Relaxed structures: PdNiSi

In PdNiSi, every Ni atom was replaced by Co, Ir or Pt. Each began in the structure of PdNiSi, and the atoms and the lattice relaxed within its symmetry.

PdNiSi (P-62m), relaxed in LDA:
{"group": "P-62m", "cell": {"a": 6.031, "c": 3.425}, "sites": [["Ni", "3f", 0, 0.2535, 0], ["Pd", "3g", 0, 0.5997, 0.5], ["Si", "1b", 0, 0, 0.5], ["Si", "2c", "1/3", "2/3", 0]]}

PdCoSi (P-62m), relaxed in LDA:
{"group": "P-62m", "cell": {"a": 5.879, "c": 3.578}, "sites": [["Co", "3g", 0, 0.2504, 0.5], ["Pd", "3f", 0, 0.5927, 0], ["Si", "1a", 0, 0, 0], ["Si", "2d", "1/3", "2/3", 0.5]]}

PdCoSi (P-62m), relaxed in r2SCAN:
{"group": "P-62m", "cell": {"a": 5.949, "c": 3.626}, "sites": [["Co", "3f", 0, 0.2507, 0], ["Pd", "3g", 0, 0.5939, 0.5], ["Si", "1b", 0, 0, 0.5], ["Si", "2c", "1/3", "2/3", 0]]}

PdIrSi (P-62m), relaxed in LDA:
{"group": "P-62m", "cell": {"a": 6.23, "c": 3.665}, "sites": [["Ir", "3g", 0, 0.263, 0.5], ["Pd", "3f", 0, 0.601, 0], ["Si", "1a", 0, 0, 0], ["Si", "2d", "1/3", "2/3", 0.5]]}

PdIrSi (P-62m), relaxed in r2SCAN:
{"group": "P-62m", "cell": {"a": 6.271, "c": 3.739}, "sites": [["Ir", "3f", 0, 0.2633, 0], ["Pd", "3g", 0, 0.6013, 0.5], ["Si", "1b", 0, 0, 0.5], ["Si", "2c", "1/3", "2/3", 0]]}

PdPtSi (P-62m), relaxed in LDA:
{"group": "P-62m", "cell": {"a": 6.374, "c": 3.555}, "sites": [["Pd", "3f", 0, 0.6074, 0], ["Pt", "3g", 0, 0.268, 0.5], ["Si", "1a", 0, 0, 0], ["Si", "2d", "1/3", "2/3", 0.5]]}

PdPtSi (P-62m), relaxed in r2SCAN:
{"group": "P-62m", "cell": {"a": 6.404, "c": 3.651}, "sites": [["Pd", "3g", 0, 0.6066, 0.5], ["Pt", "3f", 0, 0.2671, 0], ["Si", "1b", 0, 0, 0.5], ["Si", "2c", "1/3", "2/3", 0]]}

PdPtSi (P-62m), held on the lattice of PdNiSi, relaxed in LDA:
{"group": "P-62m", "cell": {"a": 6.032, "c": 3.425}, "sites": [["Pd", "3g", 0, 0.6016, 0.5], ["Pt", "3f", 0, 0.2642, 0], ["Si", "1b", 0, 0, 0.5], ["Si", "2c", "1/3", "2/3", 0]]}

PdPtSi (P-62m), held on the lattice of PdNiSi, relaxed in r2SCAN:
{"group": "P-62m", "cell": {"a": 6.096, "c": 3.477}, "sites": [["Pd", "3g", 0, 0.6013, 0.5], ["Pt", "3f", 0, 0.2639, 0], ["Si", "1b", 0, 0, 0.5], ["Si", "2c", "1/3", "2/3", 0]]}
